Computed properties of Fe2IrCo (Cmmm)

This crystal was derived from Fe2RhCo (Cmmm; itself made from CoFe by substitution) by replacing Rh by Ir.

How was it computed?
Structure relaxed by PBEsol in the program GPAW. Also run on that structure: r2SCAN (VASP) and LDA (VASP).

Computing times, on virtual CPUs of a shared server
Method | k-points | One run
PBEsol (GPAW) | 7×7×13 | 3.9 min on 8 CPUs
LDA (VASP) | 7×7×13 | not given
r2SCAN (VASP) | 7×7×13 | not given
One run is the wall time to compute the 8-atom cell from scratch, at fixed geometry with those k-points, plus any analysis of its bands, orbitals and charges, which differs between methods.

The density of states is a broadened average over interpolated bands, and can be 20% or more from the value at the Fermi level itself. The spins were started parallel, and another order may lie lower.

Where are the atoms?
The crystal is orthorhombic (Cmmm). Its primitive cell in POSCAR format:
Fe2IrCo
1.0
-5.9851 0 2.8727
5.9851 0 2.8727
0 2.786 0
Fe Co Ir
4 2 2
Direct
0 0.5 0
0.2055 0.2055 0
0.5 0 0
0.7945 0.7945 0
0.8607 0.1393 0.5
0.1393 0.8607 0.5
0.3829 0.6171 0.5
0.6171 0.3829 0.5

What does the calculation predict?
Property | Method and value
Formation energy (eV/atom) | PBEsol gives 0.021
Spin moment per atom (μB) | PBEsol gives 1.86, r2SCAN gives 2.14, LDA gives 1.77
Volume per atom (Å³) | PBEsol gives 11.98
Density of states at E_F (states/eV per atom) | PBEsol gives 0.87, r2SCAN gives 0.63, LDA gives 1.01

It has no band gap in PBEsol, and the states at the Fermi level are mainly Fe d and Ir d. The machine-learned potential SevenNet-0 has no result, as it relaxes the parent to another structure.

What is known of its stability?
In PBEsol it is unstable against its elements.